Crystal record: Sc3PdO (Cmcm)

The starting structure is a calculated one from the Alexandria database (agm002231554).

The geometry is from r2SCAN (our DFT code, 500 eV cutoff) under symmetry constraints. Single-point runs followed with the hybrid HSE06 (our DFT code). Values from PBEsol (our DFT code) and the machine-learned potential SevenNet-l3i5 follow a separate relaxation.

Computing times, on virtual CPUs of a shared AMD EPYC server
Method | k-points | One run
r2SCAN (our DFT code) | 11×11×4 | 1.8 min on 1 CPU
r2SCAN (VASP) | 11×11×4 | not given
PBEsol (our DFT code) | 11×11×4 | 79 s on 1 CPU
r2SCAN (our DFT code, second run) | 11×11×4 | 80 s on 1 CPU
HSE06 (our DFT code) | 10×10×4 | 48 s on 12 CPUs
SevenNet-l3i5 | n/a | under 1 s on 1 CPU
One run is the wall time to compute the 10-atom cell from scratch, at fixed geometry with those k-points, plus any analysis of its bands, orbitals and charges, which differs between methods.

HSE06 tends to make a metal's bands too wide and its moments too large, so a GGA is often nearer to measurement. The density of states is a broadened average over interpolated bands, and can be 20% or more from the value at the Fermi level itself.

data_Sc3PdO
_symmetry_space_group_name_H-M 'Cmcm'
_symmetry_Int_Tables_number 63
_cell_length_a 3.336
_cell_length_b 11.578
_cell_length_c 8.56
_cell_angle_alpha 90
_cell_angle_beta 90
_cell_angle_gamma 90
loop_
_atom_site_label
_atom_site_fract_x
_atom_site_fract_y
_atom_site_fract_z
O1 0 0 0
Sc1 0 0.0525 0.75
Sc2 0 0.6278 0.0599
Pd1 0 0.252 0.25

At 0 K, PBEsol finds no imaginary vibration at the zone centre, though SevenNet-l3i5 finds a vibration that is very soft or unstable.

Property | r2SCAN | HSE06 | PBEsol | SevenNet-l3i5
Formation energy (eV/atom) | −1.692 | n/a | −1.626 | −1.509
Volume per atom (Å³) | 16.53 | n/a | 16.07 | 17.05
Bulk modulus (GPa) | n/a | n/a | 119 | 119
Density of states at E_F (states/eV per atom) | 0.81 | 0.64 | 0.83 | n/a
Shear modulus (GPa) | n/a | n/a | 50 | 35
Debye temperature from elasticity (K) | n/a | n/a | 407 | 342
Highest phonon at Γ (cm⁻¹) | n/a | n/a | 383 | 332

It has no band gap in r2SCAN, and the states at the Fermi level are mainly Sc d. It has none in HSE06 either.